Crystal record: ScCuAs2 (P4/nmm)

ScCuAs2 was derived from YCuAs2 (P4/nmm) by replacing Y by Sc.

How was it computed?
PBEsol: plane-wave DFT (VASP), gave the structure
PET-OMAD-S: machine-learned potential, relaxed for itself

Computing times, on virtual CPUs of a shared Intel Xeon server
Method | k-points | One run
PBEsol (VASP) | 10×10×4 | 3.2 min on 1 CPU
PET-OMAD-S | n/a | under 1 s on 1 CPU
One run is the wall time to compute the 8-atom cell from scratch, at fixed geometry with those k-points, plus any analysis of its bands, orbitals and charges, which differs between methods.

The thermal expansion is from quasi-harmonic theory to first order, for the perfect crystal. Against 85 measured crystals, PBEsol's mean coefficient was typically 8% off in insulators and 12% in metals, mostly too low, and one time in ten a quarter off or more. The phonons were computed in supercells, with k-meshes of their own and a smearing of 0.3 eV. The learned potential's expansion is only a rough guide: typically 10% off PBEsol's, and at times a third or more. A metal's electrons add a small part, which the learned potential leaves out. The heat capacity is that of harmonic phonons and any free electrons at the static lattice, with the work of expansion. Against 97 measured crystals, PBEsol's heat capacity was typically 1.5% off, and one time in ten 5% or more.

Where are the atoms?
The crystal is tetragonal (P4/nmm). Its primitive cell in JSON:
{"lattice_angstrom": [[3.7647, 0.0, 0.0], [0.0, 3.7647, 0.0], [0.0, 0.0, 9.2586]], "species": ["Cu", "Cu", "As", "As", "As", "As", "Sc", "Sc"], "fractional": [[0.5, 0.5, 0.5], [0.0, 0.0, 0.5], [0.0, 0.0, 0.0], [0.5, 0.5, 0.0], [0.0, 0.5, 0.3265], [0.5, 0.0, 0.6735], [0.0, 0.5, 0.7658], [0.5, 0.0, 0.2342]]}

What does the calculation predict?
Formation energy (eV/atom): PBEsol gives −0.754, PET-OMAD-S gives −0.759
Volume per atom (Å³): PBEsol gives 16.40, PET-OMAD-S gives 16.36
Mean linear thermal expansion coefficient at 300 K (10⁻⁶/K): PBEsol gives 14.0, PET-OMAD-S gives 11.1
Heat capacity at constant pressure at 300 K (J/(K·mol of atoms)): PBEsol gives 24.3, PET-OMAD-S gives 24.0

It has no band gap in PBEsol, and the states at the Fermi level are mainly As p and Sc d.

What is known of its stability?
At 0 K, PBEsol finds no imaginary vibration at the zone centre.